Relaxed structures: Cd2Hg2S3Se

In Cd2Hg2S3Se, one S atom in 12 (site 1 of 3) was replaced by P or Te. All runs used one cell of 32 atoms, in which the atoms and the lattice relaxed.

Cd2Hg2S3Se (Pm), relaxed in r2SCAN:
{"group": "Pm", "cell": {"a": 5.965, "b": 4.219, "c": 8.431, "beta": 90.03}, "sites": [["Cd", "1a", 0.0079, 0, 0.9918], ["Cd", "1b", 0.5075, 0.5, 0.7504], ["Hg", "1a", 0.0048, 0, 0.5084], ["Hg", "1b", 0.4799, 0.5, 0.2491], ["S", "1a", 0.747, 0, 0.7527], ["S", "1b", 0.2479, 0.5, 0.9922], ["S", "1b", 0.2523, 0.5, 0.5069], ["Se", "1a", 0.7526, 0, 0.2486]]}

Cd2Hg2S3Se (Pm), relaxed in r2SCAN+D3(BJ):
{"group": "Pm", "cell": {"a": 5.935, "b": 4.197, "c": 8.386, "beta": 90.03}, "sites": [["Cd", "1a", 0.0079, 0, 0.9919], ["Cd", "1b", 0.5078, 0.5, 0.7503], ["Hg", "1a", 0.0049, 0, 0.5087], ["Hg", "1b", 0.4795, 0.5, 0.2488], ["S", "1a", 0.747, 0, 0.7528], ["S", "1b", 0.2479, 0.5, 0.9919], ["S", "1b", 0.2524, 0.5, 0.5069], ["Se", "1a", 0.7527, 0, 0.2487]]}

Cd2Hg2S3Se (Pm), relaxed in r2SCANh+SOC:
{"group": "Pm", "cell": {"a": 5.942, "b": 4.203, "c": 8.394, "beta": 90.03}, "sites": [["Cd", "1a", 0.0079, 0, 0.9925], ["Cd", "1b", 0.5074, 0.5, 0.7497], ["Hg", "1a", 0.0049, 0, 0.5079], ["Hg", "1b", 0.4803, 0.5, 0.2496], ["S", "1a", 0.7483, 0, 0.7518], ["S", "1b", 0.2493, 0.5, 0.9932], ["S", "1b", 0.2508, 0.5, 0.5059], ["Se", "1a", 0.7512, 0, 0.2494]]}

P substituting for S (site 1 of 3) in Cd2Hg2S3Se (Pm), 1 in 12, relaxed in r2SCAN:
32
Lattice="-5.9658 8.4301 0.0081 -5.9658 -8.4301 0.0081 5.9543 0 8.4176" pbc="T T T"
Hg -3.07 -6.359 2.111
Se -7.456 -4.227 2.102
Hg -3.113 -2.08 2.068
Se -7.388 0 2.124
Se -1.452 0 2.111
Hg -3.113 2.08 2.068
Se -7.456 4.227 2.102
Hg -3.07 6.359 2.111
S -4.462 -2.072 4.239
S 1.493 -2.13 4.248
S -4.462 2.072 4.239
S 1.493 2.13 4.248
Hg -5.926 -4.165 4.28
Hg 0.062 0 4.305
Hg -5.926 4.165 4.28
Hg -6.064 0 4.528
Cd -2.932 -6.326 6.321
S -1.514 -4.194 6.321
Cd -2.958 -2.101 6.3
S -1.513 0 6.334
Cd -2.958 2.101 6.3
S -1.514 4.194 6.321
Cd -2.932 6.326 6.321
P 4.377 0 6.415
Cd -5.926 0 8.337
Cd 0.047 0 8.344
Cd 0.018 -4.248 8.352
S -4.468 -2.105 8.374
S 1.442 -2.134 8.351
S -4.468 2.105 8.374
S 1.442 2.134 8.351
Cd 0.018 4.248 8.352

P substituting for S (site 1 of 3) in Cd2Hg2S3Se (Pm), 1 in 12, relaxed in PBEsol:
32
Lattice="-5.914 8.3556 0.0063 -5.914 -8.3556 0.0063 5.905 0 8.3425" pbc="T T T"
Hg -3.082 -2.065 2.049
Hg -3.082 2.065 2.049
Hg -3.045 -6.297 2.088
Se -7.387 -4.189 2.085
Se -7.326 0 2.104
Se -1.44 0 2.088
Se -7.387 4.189 2.085
Hg -3.045 6.297 2.088
Hg -5.87 -4.139 4.249
S -4.424 -2.058 4.199
S 1.482 -2.108 4.21
S -4.424 2.058 4.199
S 1.482 2.108 4.21
Hg -5.87 4.139 4.249
Hg 0.06 0 4.264
Hg -5.989 0 4.461
Cd -2.935 -2.082 6.246
Cd -2.935 2.082 6.246
Cd -2.906 -6.273 6.264
S -1.504 -4.158 6.263
S -1.501 0 6.274
P 4.347 0 6.346
S -1.504 4.158 6.263
Cd -2.906 6.273 6.264
Cd 0.019 -4.208 8.274
S -4.431 -2.086 8.3
S 1.433 -2.113 8.277
Cd -5.875 0 8.252
Cd 0.046 0 8.266
S -4.431 2.086 8.3
S 1.433 2.113 8.277
Cd 0.019 4.208 8.274

P substituting for S (site 1 of 3) in Cd2Hg2S3Se (Pm), 1 in 12, relaxed in r2SCAN+D3(BJ):
32
Lattice="-5.932 8.387 0.0078 -5.932 -8.387 0.0078 5.9209 0 8.3732" pbc="T T T"
Hg -3.097 -2.064 2.05
Hg -3.097 2.064 2.05
Hg -3.051 -6.328 2.099
Se -1.483 -4.179 2.085
Se -7.338 0 2.116
Se -1.439 0 2.103
Se -1.483 4.179 2.085
Hg -3.051 6.328 2.099
S -4.437 -2.057 4.213
S 1.485 -2.121 4.225
S -4.437 2.057 4.213
S 1.485 2.121 4.225
Hg -5.889 -4.141 4.257
Hg 0.066 0 4.289
Hg -5.889 4.141 4.257
Hg -6.031 0 4.509
Cd -2.915 -6.289 6.286
S -1.506 -4.171 6.285
Cd -2.942 -2.09 6.264
S -1.506 0 6.303
Cd -2.942 2.09 6.264
S -1.506 4.171 6.285
Cd -2.915 6.289 6.286
P 4.346 0 6.389
Cd 0.014 -4.231 8.31
S -4.441 -2.094 8.329
S 1.431 -2.127 8.302
Cd -5.89 0 8.294
Cd 0.05 0 8.299
S -4.441 2.094 8.329
S 1.431 2.127 8.302
Cd 0.014 4.231 8.31

Te substituting for S (site 1 of 3) in Cd2Hg2S3Se (Pm), 1 in 12, relaxed in r2SCAN:
32
Lattice="-6.0066 8.5017 0 -6.0066 -8.5017 0 6.0066 0 8.4842" pbc="T T T"
Cd -11.824 0 0.108
Se -7.495 -4.253 2.11
Hg -3.089 -2.125 2.053
Se -7.488 0 2.066
Hg -3.089 2.125 2.053
Se -7.495 4.253 2.11
Hg -3.086 -6.375 2.158
Se -1.48 0 2.167
Hg -3.086 6.375 2.158
Hg -5.872 0 4.2
Hg -6.001 -4.183 4.305
S 1.459 -2.163 4.267
S -4.44 -2.145 4.259
S -4.44 2.145 4.259
S 1.459 2.163 4.267
Hg -6.001 4.183 4.305
Hg 0.057 0 4.356
Cd -3.096 -6.182 6.355
S -1.514 -4.193 6.383
Cd -2.97 -2.093 6.36
S -1.52 0 6.386
Te 4.464 0 6.404
Cd -2.97 2.093 6.36
S -1.514 4.193 6.383
Cd -3.096 6.182 6.355
Cd 0.022 -4.29 8.425
S -4.468 -2.154 8.448
S 1.436 -2.156 8.439
Cd 0.05 0 8.388
S -4.468 2.154 8.448
S 1.436 2.156 8.439
Cd 0.022 4.29 8.425

Te substituting for S (site 1 of 3) in Cd2Hg2S3Se (Pm), 1 in 12, relaxed in PBEsol:
32
Lattice="-5.9612 8.4224 -0.0003 -5.9612 -8.4224 -0.0003 5.9616 0 8.4067" pbc="T T T"
Cd -11.737 0 0.1
Hg -3.067 -2.109 2.039
Hg -3.067 2.109 2.039
Hg -3.063 -6.313 2.131
Se -7.435 -4.213 2.094
Se -7.43 0 2.05
Se -1.47 0 2.143
Se -7.435 4.213 2.094
Hg -3.063 6.313 2.131
S -4.409 -2.126 4.22
S 1.452 -2.138 4.225
Hg -5.819 0 4.158
S -4.409 2.126 4.22
S 1.452 2.138 4.225
Hg -5.946 -4.156 4.272
Hg 0.053 0 4.314
Hg -5.946 4.156 4.272
Cd -3.075 -6.125 6.3
S -1.504 -4.154 6.322
Cd -2.95 -2.074 6.303
S -1.509 0 6.324
Te 4.428 0 6.342
Cd -2.95 2.074 6.303
S -1.504 4.154 6.322
Cd -3.075 6.125 6.3
Cd 0.019 -4.248 8.344
Cd 0.048 0 8.309
Cd 0.019 4.248 8.344
S -4.436 -2.134 8.371
S 1.426 -2.135 8.366
S -4.436 2.134 8.371
S 1.426 2.135 8.366

Te substituting for S (site 1 of 3) in Cd2Hg2S3Se (Pm), 1 in 12, relaxed in r2SCAN+D3(BJ):
32
Lattice="-5.9736 8.4567 -0.0002 -5.9736 -8.4567 -0.0002 5.9738 0 8.4383" pbc="T T T"
Cd -11.758 0 0.11
Hg -3.072 -2.11 2.034
Hg -3.072 2.11 2.034
Hg -3.071 -6.342 2.147
Se -7.455 -4.231 2.099
Se -7.445 0 2.056
Se -7.455 4.231 2.099
Hg -3.071 6.342 2.147
Se -1.468 0 2.161
S 1.448 -2.155 4.242
S -4.412 -2.133 4.233
Hg -5.837 0 4.18
S -4.412 2.133 4.233
S 1.448 2.155 4.242
Hg -5.969 -4.153 4.283
Hg 0.064 0 4.341
Hg -5.969 4.153 4.283
Cd -3.08 -6.147 6.318
S -1.505 -4.169 6.35
Cd -2.953 -2.081 6.324
Cd -2.953 2.081 6.324
S -1.505 4.169 6.35
Cd -3.08 6.147 6.318
S -1.512 0 6.352
Te 4.436 0 6.372
Cd 0.051 0 8.343
Cd 0.022 -4.27 8.381
S -4.441 -2.143 8.4
S 1.425 -2.145 8.391
S -4.441 2.143 8.4
S 1.425 2.145 8.391
Cd 0.022 4.27 8.381

Te substituting for S (site 1 of 3) in Cd2Hg2S3Se (Pm), 1 in 12, relaxed in HSE06:
32
Lattice="-6.0092 8.5035 0.0006 -6.0092 -8.5035 0.0006 6.0083 0 8.4869" pbc="T T T"
Cd -11.834 0 0.105
Se -7.501 -4.253 2.114
Hg -3.09 -2.132 2.077
Se -7.498 0 2.068
Hg -3.09 2.132 2.077
Se -7.501 4.253 2.114
Hg -3.083 -6.373 2.155
Se -1.491 0 2.162
Hg -3.083 6.373 2.155
Hg -5.883 0 4.192
Hg -6 -4.205 4.301
S 1.463 -2.155 4.265
S -4.457 -2.146 4.262
Hg 0.04 0 4.341
S -4.457 2.146 4.262
S 1.463 2.155 4.265
Hg -6 4.205 4.301
Cd -3.096 -6.19 6.362
S -1.511 -4.196 6.378
Cd -2.973 -2.095 6.363
S -1.514 0 6.382
Te 4.473 0 6.398
Cd -2.973 2.095 6.363
S -1.511 4.196 6.378
Cd -3.096 6.19 6.362
Cd 0.021 -4.284 8.428
Cd 0.051 0 8.393
Cd 0.021 4.284 8.428
S -4.47 -2.154 8.459
S 1.447 -2.155 8.455
S -4.47 2.154 8.459
S 1.447 2.155 8.455

Te substituting for S (site 1 of 3) in Cd2Hg2S3Se (Pm), 1 in 12, relaxed in r2SCANh+SOC:
32
Lattice="-5.9813 8.4677 0.0008 -5.9813 -8.4677 0.0008 5.9801 0 8.4475" pbc="T T T"
Cd -11.775 0 0.116
Se -7.471 -4.235 2.108
Hg -3.076 -2.12 2.056
Se -7.465 0 2.062
Hg -3.076 2.12 2.056
Se -7.471 4.235 2.108
Hg -3.073 -6.349 2.153
Se -1.485 0 2.162
Hg -3.073 6.349 2.153
S 1.446 -2.152 4.241
S -4.434 -2.136 4.236
Hg -5.853 0 4.174
S -4.434 2.136 4.236
S 1.446 2.152 4.241
Hg -5.974 -4.172 4.282
Hg 0.051 0 4.329
Hg -5.974 4.172 4.282
Cd -3.083 -6.158 6.326
S -1.501 -4.176 6.348
Cd -2.958 -2.084 6.328
Cd -2.958 2.084 6.328
S -1.501 4.176 6.348
Cd -3.083 6.158 6.326
S -1.505 0 6.351
Te 4.452 0 6.37
Cd 0.021 -4.271 8.394
S -4.443 -2.145 8.42
S 1.439 -2.148 8.414
Cd 0.053 0 8.357
S -4.443 2.145 8.42
S 1.439 2.148 8.414
Cd 0.021 4.271 8.394
